Relaxed structures: Ti3Co4Al

In Ti3Co4Al, one Al atom in 4 was replaced by Zn, Ga or Sn. All runs used one cell of 32 atoms, in which the atoms and the lattice relaxed.

Ti3Co4Al (P4/mmm), spin-polarized, relaxed in r2SCAN+rVV10:
{"group": "P4/mmm", "cell": {"a": 4.166, "c": 5.877}, "sites": [["Al", "1d", 0.5, 0.5, 0.5], ["Co", "4i", 0, 0.5, 0.247], ["Ti", "1a", 0, 0, 0], ["Ti", "1b", 0, 0, 0.5], ["Ti", "1c", 0.5, 0.5, 0]]}

Zn substituting for Al in Ti3Co4Al (P4/mmm), 1 in 4, spin-polarized, relaxed in r2SCAN:
{"group": "I4/mmm", "cell": {"a": 8.343, "c": 11.793}, "sites": [["Al", "2a", 0, 0, 0], ["Al", "4c", 0, 0.5, 0], ["Co", "16n", 0, 0.2493, 0.1262], ["Co", "16n", 0, 0.2526, 0.3724], ["Ti", "4d", 0, 0.5, 0.25], ["Ti", "4e", 0, 0, 0.2516], ["Ti", "8f", 0.25, 0.25, 0.25], ["Ti", "8h", 0.2484, 0.2484, 0.5], ["Zn", "2b", 0, 0, 0.5]]}

Zn substituting for Al in Ti3Co4Al (P4/mmm), 1 in 4, spin-polarized, relaxed in PBEsol:
{"group": "I4/mmm", "cell": {"a": 8.253, "c": 11.606}, "sites": [["Al", "2a", 0, 0, 0], ["Al", "4c", 0, 0.5, 0], ["Co", "16n", 0, 0.2491, 0.126], ["Co", "16n", 0, 0.2527, 0.3723], ["Ti", "4d", 0, 0.5, 0.25], ["Ti", "4e", 0, 0, 0.2523], ["Ti", "8f", 0.25, 0.25, 0.25], ["Ti", "8h", 0.2482, 0.2482, 0.5], ["Zn", "2b", 0, 0, 0.5]]}

Zn substituting for Al in Ti3Co4Al (P4/mmm), 1 in 4, spin-polarized, relaxed in r2SCAN+rVV10:
{"group": "I4/mmm", "cell": {"a": 8.319, "c": 11.756}, "sites": [["Al", "2a", 0, 0, 0], ["Al", "4c", 0, 0.5, 0], ["Co", "16n", 0, 0.2493, 0.1262], ["Co", "16n", 0, 0.2525, 0.3724], ["Ti", "4d", 0, 0.5, 0.25], ["Ti", "4e", 0, 0, 0.2517], ["Ti", "8f", 0.25, 0.25, 0.25], ["Ti", "8h", 0.2484, 0.2484, 0.5], ["Zn", "2b", 0, 0, 0.5]]}

Ga substituting for Al in Ti3Co4Al (P4/mmm), 1 in 4, spin-polarized, relaxed in r2SCAN:
{"group": "I4/mmm", "cell": {"a": 8.351, "c": 11.796}, "sites": [["Al", "2a", 0, 0, 0], ["Al", "4c", 0, 0.5, 0], ["Co", "16n", 0, 0.2496, 0.1264], ["Co", "16n", 0, 0.251, 0.373], ["Ga", "2b", 0, 0, 0.5], ["Ti", "4d", 0, 0.5, 0.25], ["Ti", "4e", 0, 0, 0.2506], ["Ti", "8f", 0.25, 0.25, 0.25], ["Ti", "8h", 0.2496, 0.2496, 0.5]]}

Ga substituting for Al in Ti3Co4Al (P4/mmm), 1 in 4, spin-polarized, relaxed in PBEsol:
{"group": "I4/mmm", "cell": {"a": 8.254, "c": 11.635}, "sites": [["Al", "2a", 0, 0, 0], ["Al", "4c", 0, 0.5, 0], ["Co", "16n", 0, 0.2496, 0.1262], ["Co", "16n", 0, 0.2509, 0.3732], ["Ga", "2b", 0, 0, 0.5], ["Ti", "4d", 0, 0.5, 0.25], ["Ti", "4e", 0, 0, 0.2508], ["Ti", "8f", 0.25, 0.25, 0.25], ["Ti", "8h", 0.2495, 0.2495, 0.5]]}

Ga substituting for Al in Ti3Co4Al (P4/mmm), 1 in 4, spin-polarized, relaxed in r2SCAN+rVV10:
{"group": "I4/mmm", "cell": {"a": 8.327, "c": 11.76}, "sites": [["Al", "2a", 0, 0, 0], ["Al", "4c", 0, 0.5, 0], ["Co", "16n", 0, 0.2496, 0.1264], ["Co", "16n", 0, 0.2509, 0.3731], ["Ga", "2b", 0, 0, 0.5], ["Ti", "4d", 0, 0.5, 0.25], ["Ti", "4e", 0, 0, 0.2506], ["Ti", "8f", 0.25, 0.25, 0.25], ["Ti", "8h", 0.2495, 0.2495, 0.5]]}

Sn substituting for Al in Ti3Co4Al (P4/mmm), 1 in 4, spin-polarized, relaxed in r2SCAN:
{"group": "I4/mmm", "cell": {"a": 8.396, "c": 11.874}, "sites": [["Al", "2b", 0, 0, 0.5], ["Al", "4c", 0, 0.5, 0], ["Co", "16n", 0, 0.2493, 0.3735], ["Co", "16n", 0, 0.2554, 0.1294], ["Sn", "2a", 0, 0, 0], ["Ti", "4d", 0, 0.5, 0.25], ["Ti", "4e", 0, 0, 0.2528], ["Ti", "8f", 0.25, 0.25, 0.25], ["Ti", "8h", 0.2469, 0.2469, 0.5]]}

Sn substituting for Al in Ti3Co4Al (P4/mmm), 1 in 4, spin-polarized, relaxed in PBEsol:
{"group": "I4/mmm", "cell": {"a": 8.298, "c": 11.71}, "sites": [["Al", "2a", 0, 0, 0], ["Al", "4c", 0, 0.5, 0], ["Co", "16n", 0, 0.249, 0.1261], ["Co", "16n", 0, 0.2562, 0.3703], ["Sn", "2b", 0, 0, 0.5], ["Ti", "4d", 0, 0.5, 0.25], ["Ti", "4e", 0, 0, 0.2473], ["Ti", "8f", 0.25, 0.25, 0.25], ["Ti", "8h", 0.2469, 0.2469, 0]]}

Sn substituting for Al in Ti3Co4Al (P4/mmm), 1 in 4, spin-polarized, relaxed in r2SCAN+rVV10:
{"group": "I4/mmm", "cell": {"a": 8.371, "c": 11.838}, "sites": [["Al", "2a", 0, 0, 0], ["Al", "4c", 0, 0.5, 0], ["Co", "16n", 0, 0.2494, 0.1265], ["Co", "16n", 0, 0.2553, 0.3708], ["Sn", "2b", 0, 0, 0.5], ["Ti", "4d", 0, 0.5, 0.25], ["Ti", "4e", 0, 0, 0.2473], ["Ti", "8f", 0.25, 0.25, 0.25], ["Ti", "8h", 0.2471, 0.2471, 0]]}
